Relaxed structures: Ta2AlC

In Ta2AlC, every Ta atom was replaced by Zr, Mo or Hf. Each began in the structure of Ta2AlC, and the atoms and the lattice relaxed within its symmetry.

Ta2AlC (P63/mmc), relaxed in OFR2 (VASP):
{"group": "P6_3/mmc", "cell": {"a": 3.07, "c": 13.891}, "sites": [["Al", "2c", "1/3", "2/3", 0.25], ["C", "2a", 0, 0, 0], ["Ta", "4f", "1/3", "2/3", 0.5909]]}

Ta2AlC (P63/mmc), relaxed in HSE03 (our DFT code):
{"group": "P6_3/mmc", "cell": {"a": 3.08, "c": 13.896}, "sites": [["Al", "2c", "1/3", "2/3", 0.25], ["C", "2a", 0, 0, 0], ["Ta", "4f", "1/3", "2/3", 0.5892]]}

Hf2AlC (P63/mmc), relaxed in OFR2 (VASP):
{"group": "P6_3/mmc", "cell": {"a": 3.25, "c": 14.279}, "sites": [["Al", "2c", "1/3", "2/3", 0.25], ["C", "2a", 0, 0, 0], ["Hf", "4f", "1/3", "2/3", 0.5872]]}

Hf2AlC (P63/mmc), relaxed in HSE03 (our DFT code):
{"group": "P6_3/mmc", "cell": {"a": 3.27, "c": 14.372}, "sites": [["Al", "2c", "1/3", "2/3", 0.25], ["C", "2a", 0, 0, 0], ["Hf", "4f", "1/3", "2/3", 0.5866]]}

Mo2AlC (P63/mmc), held on the lattice of Ta2AlC, relaxed in r2SCAN (our DFT code):
{"group": "P6_3/mmc", "cell": {"a": 3.074, "c": 13.933}, "sites": [["Al", "2c", "1/3", "2/3", 0.25], ["C", "2a", 0, 0, 0], ["Mo", "4f", "1/3", "2/3", 0.5861]]}

Mo2AlC (P63/mmc), held on the lattice of Ta2AlC, relaxed in PBEsol (our DFT code):
{"group": "P6_3/mmc", "cell": {"a": 3.067, "c": 13.859}, "sites": [["Al", "2c", "1/3", "2/3", 0.25], ["C", "2a", 0, 0, 0], ["Mo", "4f", "1/3", "2/3", 0.5855]]}

Mo2AlC (P63/mmc), held on the lattice of Ta2AlC, relaxed in r2SCAN+SOC (our DFT code):
{"group": "P6_3/mmc", "cell": {"a": 3.073, "c": 13.932}, "sites": [["Al", "2c", "1/3", "2/3", 0.25], ["C", "2a", 0, 0, 0], ["Mo", "4f", "1/3", "2/3", 0.5862]]}

Mo2AlC (P63/mmc), held on the lattice of Ta2AlC, relaxed in HSE06 (our DFT code):
{"group": "P6_3/mmc", "cell": {"a": 3.079, "c": 13.884}, "sites": [["Al", "2c", "1/3", "2/3", 0.25], ["C", "2a", 0, 0, 0], ["Mo", "4f", "1/3", "2/3", 0.5847]]}
